Relaxed structures: Ga2Al2Se3S

The amount of Cl in Ga2Al2Se3S was varied, by putting it in place of one S atom (site 1 of 2) in cells of 64 and 32 atoms. In each cell the atoms and the lattice relaxed.

Cl substituting for S (site 1 of 2) in Ga2Al2Se3S (P3m1), 12.5% Cl, spin-polarized, relaxed in PBE+D3(BJ):
{"group": "P3m1", "cell": {"a": 7.423, "c": 31.916}, "sites": [["Al", "1a", 0, 0, 0.4578], ["Al", "1a", 0, 0, 0.5381], ["Al", "1b", "1/3", "2/3", 0.7137], ["Al", "1b", "1/3", "2/3", 0.7944], ["Al", "3d", 0.0001, 0.5, 0.4578], ["Al", "3d", 0.0003, 0.5001, 0.5382], ["Al", "3d", 0.3379, 0.1689, 0.7126], ["Al", "3d", 0.3827, 0.1913, 0.7911], ["Cl", "1a", 0, 0, 0.82], ["Ga", "1a", 0, 0, 0.0392], ["Ga", "1a", 0, 0, 0.9628], ["Ga", "1c", "2/3", "1/3", 0.2136], ["Ga", "1c", "2/3", "1/3", 0.29], ["Ga", "3d", 0.1667, 0.3333, 0.2901], ["Ga", "3d", 0.1667, 0.3333, 0.2136], ["Ga", "3d", 0.5002, 0.0003, 0.039], ["Ga", "3d", 0.5002, 0.0005, 0.9626], ["S", "1c", "2/3", "1/3", 0.4269], ["S", "3d", 0.0048, 0.5024, 0.8273], ["S", "3d", 0.1667, 0.3334, 0.4269], ["Se", "1a", 0, 0, 0.1759], ["Se", "1a", 0, 0, 0.3278], ["Se", "1a", 0, 0, 0.6771], ["Se", "1b", "1/3", "2/3", 0.0766], ["Se", "1b", "1/3", "2/3", 0.9251], ["Se", "1c", "2/3", "1/3", 0.5751], ["Se", "3d", 0, 0.5, 0.1759], ["Se", "3d", 0.0027, 0.5013, 0.6757], ["Se", "3d", 0.1666, 0.3331, 0.5752], ["Se", "3d", 0.3327, 0.1664, 0.9248], ["Se", "3d", 0.3335, 0.1667, 0.0769], ["Se", "3d", 0.5, 0, 0.3278]]}

Cl substituting for S (site 1 of 2) in Ga2Al2Se3S (P3m1), 25% Cl, relaxed in PBE+D3(BJ):
32
Lattice="3.6969 0.0032 0.002 -1.8457 3.2098 -0.0107 0.0348 -0.1921 63.7521" pbc="T T T"
Ga -0.026 0.09 1.261
Se 1.822 1.169 2.467
Se -0.02 0.116 5.631
Ga -0.018 2.259 6.834
Ga -0.019 2.269 9.274
Se -0.023 0.134 10.488
S -0.022 2.301 13.655
Al -0.026 0.166 14.655
Al -0.031 0.174 17.22
Se -0.029 2.317 18.399
Se -0.058 0.214 21.566
Al 1.78 1.297 22.788
Al 0.092 2.635 24.749
Cl 0.036 -0.015 26.294
Se 1.876 0.881 29.457
Ga 1.879 3.023 30.66
Ga 1.878 3.025 33.101
Se 1.874 0.89 34.316
Se 1.887 3.01 37.479
Ga 0.038 1.939 38.69
Ga 0.037 1.946 41.13
Se 1.884 3.024 42.335
S 0.027 1.955 45.498
Al 1.875 3.032 46.49
Al 1.868 3.037 49.054
Se 0.019 1.967 50.24
Se 3.706 -0.149 53.468
Al 1.856 0.926 54.649
Al 1.857 0.932 57.214
S 3.705 -0.136 58.209
Se 1.858 0.96 61.363
Ga 0.01 -0.111 62.574
